Sc2FeRh5B2 (P4/mbm)

The starting structure is Materials Project mp-542023.

VASP relaxed the atoms and the lattice in PBE, with PBE PAW potentials (B, Sc_sv, Fe_pv, Rh_pv), a 520 eV cutoff, Gaussian smearing of 0.1 eV and 3×3×9 k-points along the computed cell's own vectors. The spins are collinear and spin–orbit coupling is left out, so no moment has an orbital part. An atom's moment is the part within a sphere round it, so the atoms' moments needn't add up to the cell's. In a test, such moments on V to Ni lay typically 0.2 to 0.4 μB from measured ordered moments. In a test, a search of spin orders like the one below ended with antiparallel spins for three in four known antiferromagnets, and with parallel ones for seven in eight ferromagnets.

Computing times, on virtual CPUs of a shared server
Method | k-points | Work | Runs | Total CPU time
PBE (VASP) | 3×3×9 | 1 cell of 20 atoms, relaxed | 4 | 1.7 h
A total includes any relaxation, mostly from another method's geometry, and further runs for band edges, spin states, other properties or references, whose cells and meshes can differ.

The PBE formation energy is against the pure elements, each relaxed by the same method, and has no fitted corrections. In a test on known compounds, such values lay typically 0.05 eV per atom from measured enthalpies, and over 0.18 in one case of ten. It doesn't show whether the crystal is stable against other compounds.

The crystal is tetragonal (P4/mbm). Its 20-atom cell in JSON:
{"lattice_angstrom": [[9.2872, 0.0, 0.0], [0.0, 9.2872, 0.0], [0.0, 0.0, 3.0856]], "species": ["B", "B", "B", "B", "Sc", "Sc", "Sc", "Sc", "Fe", "Fe", "Rh", "Rh", "Rh", "Rh", "Rh", "Rh", "Rh", "Rh", "Rh", "Rh"], "fractional": [[0.624, 0.124, 0.0], [0.124, 0.376, 0.0], [0.876, 0.624, 0.0], [0.376, 0.876, 0.0], [0.8249, 0.3249, 0.0], [0.3249, 0.1751, 0.0], [0.6751, 0.8249, 0.0], [0.1751, 0.6751, 0.0], [0.0, 0.0, 0.0], [0.5, 0.5, 0.0], [0.0708, 0.2159, 0.5], [0.2159, 0.9292, 0.5], [0.7841, 0.0708, 0.5], [0.9292, 0.7841, 0.5], [0.4292, 0.7159, 0.5], [0.5708, 0.2841, 0.5], [0.7159, 0.5708, 0.5], [0.2841, 0.4292, 0.5], [0.5, 0.0, 0.5], [0.0, 0.5, 0.5]]}

Spin moments in μB, in the same order of atoms:
PBE: 0.01 0.01 0.01 0.01 −0.04 −0.04 −0.04 −0.04 3.18 3.18 0.27 0.27 0.27 0.27 0.27 0.27 0.27 0.27 0.09 0.09

Net spin moment of the 20-atom cell: PBE gives 8.52 μB
Formation energy: PBE gives −0.720 eV/atom
Volume: PBE gives 13.31 Å³ per atom

In PBE the state given has parallel spins, and no gap or one of under 0.1 eV. Its spins started with sizes of 3 μB on Fe. The crystal was first relaxed from a start with parallel spins, and one other pattern of signs was then tried at that geometry. The first state is the one given. The other had antiparallel spins that cancel, and lay 33 meV per atom of Fe above it. An order that wasn't tried may lie lower. The relaxation kept the symmetry of the atoms and their starting spins. Any distortions of under 0.02 Å were then averaged out.

The measured lattice constant a is 9.268 Å (Nagelschmitz et al., 2001), while PBE gives 9.287 Å. The measured lattice constant c is 3.057 Å (Nagelschmitz et al., 2001), while PBE gives 3.086 Å.